Crystal record: Be2TaVP2 (P-6m2)

This crystal was built from Be2TaVB2 (P-6m2; itself made from BeTaB by substitution) by replacing B by P.

Method
The geometry is from PBEsol (VASP, 520 eV cutoff) under symmetry constraints. Single-point runs followed with LDA (GPAW). Values from the machine-learned potential MACE-MPA-0 follow a separate relaxation.

Computing times, on virtual CPUs of a shared server
Method | k-points | One run
PBEsol (VASP) | 13×13×6 | not given
LDA (GPAW) | 13×13×6 | 3.7 min on 2 CPUs
MACE-MPA-0 | n/a | under 1 s on 1 CPU
One run is the wall time to compute the 6-atom cell from scratch, at fixed geometry with those k-points, plus any analysis of its bands, orbitals and charges, which differs between methods.

A machine-learned potential finds that this structure, once disturbed, distorts and gains at least 146 meV per atom. The density of states is a broadened average over interpolated bands, and can be 20% or more from the value at the Fermi level itself. The formation energy's elemental references include orthorhombic P. Bulk Be2TaVP2 was computed with parallel spins. At its relaxed geometry under PBEsol, one antiparallel start ends within 15 meV per magnetic atom, so the true order is left open.

Properties
Property | PBEsol | MACE-MPA-0 | LDA
Formation energy (eV/atom) | −0.266 | −0.330 | n/a
Spin moment per atom (μB) | 0.13 | n/a | 0.03
Volume per atom (Å³) | 11.51 | 10.75 | n/a
Bulk modulus (GPa) | n/a | 175 | n/a
Density of states at E_F (states/eV per atom) | 0.80 | n/a | 0.81

It has no band gap in PBEsol, and the states at the Fermi level are mainly V d.

Stability
At 0 K, MACE-MPA-0 finds no imaginary vibration in a supercell of 24 atoms.

Structure
Hexagonal, P-6m2 (No. 187), with a = 3.549 Å, c = 6.331 Å
Be 2i (2/3, 1/3, 0.235)
P 2h (1/3, 2/3, 0.236)
V 1a (0, 0, 0)
Ta 1b (0, 0, 1/2)